Relaxed structures: Pb4S3Se

In Pb4S3Se, every Pb atom was replaced by Ge, Cd, Sn or Hg. Each began in the structure of Pb4S3Se, and the atoms and the lattice relaxed within its symmetry.

Pb4S3Se (C2/m), relaxed in PBE (VASP):
{"group": "C2/m", "cell": {"a": 14.211, "b": 4.284, "c": 7.42, "beta": 100.01}, "sites": [["Pb", "4i", 0.1254, 0, 0.3812], ["Pb", "4i", 0.1293, 0.5, 0.8704], ["S", "2d", 0, 0.5, 0.5], ["S", "4i", 0.2469, 0.5, 0.2496], ["Se", "2a", 0, 0, 0]]}

Ge4S3Se (C2/m), unstable to distortion according to a learned potential, relaxed in PBE (VASP):
{"group": "C2/m", "cell": {"a": 12.884, "b": 3.884, "c": 6.726, "beta": 99.99}, "sites": [["Ge", "4i", 0.1255, 0, 0.3815], ["Ge", "4i", 0.1297, 0.5, 0.8707], ["S", "2d", 0, 0.5, 0.5], ["S", "4i", 0.247, 0.5, 0.2499], ["Se", "2a", 0, 0, 0]]}

Cd4S3Se (C2/m), relaxed in r2SCAN (VASP):
{"group": "C2/m", "cell": {"a": 12.949, "b": 3.905, "c": 6.768, "beta": 100.05}, "sites": [["Cd", "4i", 0.125, 0, 0.3827], ["Cd", "4i", 0.1294, 0.5, 0.8685], ["S", "2d", 0, 0.5, 0.5], ["S", "4i", 0.2498, 0, 0.747], ["Se", "2a", 0, 0, 0]]}

Cd4S3Se (C2/m), relaxed in PBE (VASP):
{"group": "C2/m", "cell": {"a": 13.058, "b": 3.933, "c": 6.827, "beta": 100.06}, "sites": [["Cd", "4i", 0.1249, 0, 0.3833], ["Cd", "4i", 0.1296, 0.5, 0.8675], ["S", "2d", 0, 0.5, 0.5], ["S", "4i", 0.2494, 0, 0.7465], ["Se", "2a", 0, 0, 0]]}

Sn4S3Se (C2/m), unstable to distortion according to a learned potential, relaxed in r2SCAN (VASP):
{"group": "C2/m", "cell": {"a": 13.755, "b": 4.147, "c": 7.173, "beta": 99.92}, "sites": [["S", "2d", 0, 0.5, 0.5], ["S", "4i", 0.2457, 0.5, 0.248], ["Se", "2a", 0, 0, 0], ["Sn", "4i", 0.125, 0, 0.3809], ["Sn", "4i", 0.13, 0.5, 0.8714]]}

Sn4S3Se (C2/m), unstable to distortion according to a learned potential, relaxed in PBE (VASP):
{"group": "C2/m", "cell": {"a": 13.844, "b": 4.173, "c": 7.222, "beta": 99.95}, "sites": [["S", "2d", 0, 0.5, 0.5], ["S", "4i", 0.2462, 0.5, 0.2488], ["Se", "2a", 0, 0, 0], ["Sn", "4i", 0.1253, 0, 0.3813], ["Sn", "4i", 0.1298, 0.5, 0.8708]]}

Hg4S3Se (C2/m), unstable to distortion according to a learned potential, relaxed in PBE (VASP):
{"group": "C2/m", "cell": {"a": 13.222, "b": 3.967, "c": 6.933, "beta": 99.58}, "sites": [["Hg", "4i", 0.1248, 0, 0.3834], ["Hg", "4i", 0.1294, 0.5, 0.8668], ["S", "2d", 0, 0.5, 0.5], ["S", "4i", 0.2475, 0, 0.7449], ["Se", "2a", 0, 0, 0]]}

Hg4S3Se (C2/m), held on the lattice of Pb4S3Se, relaxed in r2SCAN (VASP):
{"group": "C2/m", "cell": {"a": 14.128, "b": 4.261, "c": 7.377, "beta": 100.0}, "sites": [["Hg", "4i", 0.1102, 0, 0.3903], ["Hg", "4i", 0.1248, 0.5, 0.8291], ["S", "2d", 0, 0.5, 0.5], ["S", "4i", 0.2164, 0, 0.7183], ["Se", "2a", 0, 0, 0]]}

Hg4S3Se (C2/m), held on the lattice of Pb4S3Se, relaxed in PBE (VASP):
{"group": "C2/m", "cell": {"a": 14.21, "b": 4.284, "c": 7.42, "beta": 100.01}, "sites": [["Hg", "4i", 0.1101, 0, 0.3917], ["Hg", "4i", 0.1237, 0.5, 0.831], ["S", "2d", 0, 0.5, 0.5], ["S", "4i", 0.2154, 0, 0.7207], ["Se", "2a", 0, 0, 0]]}
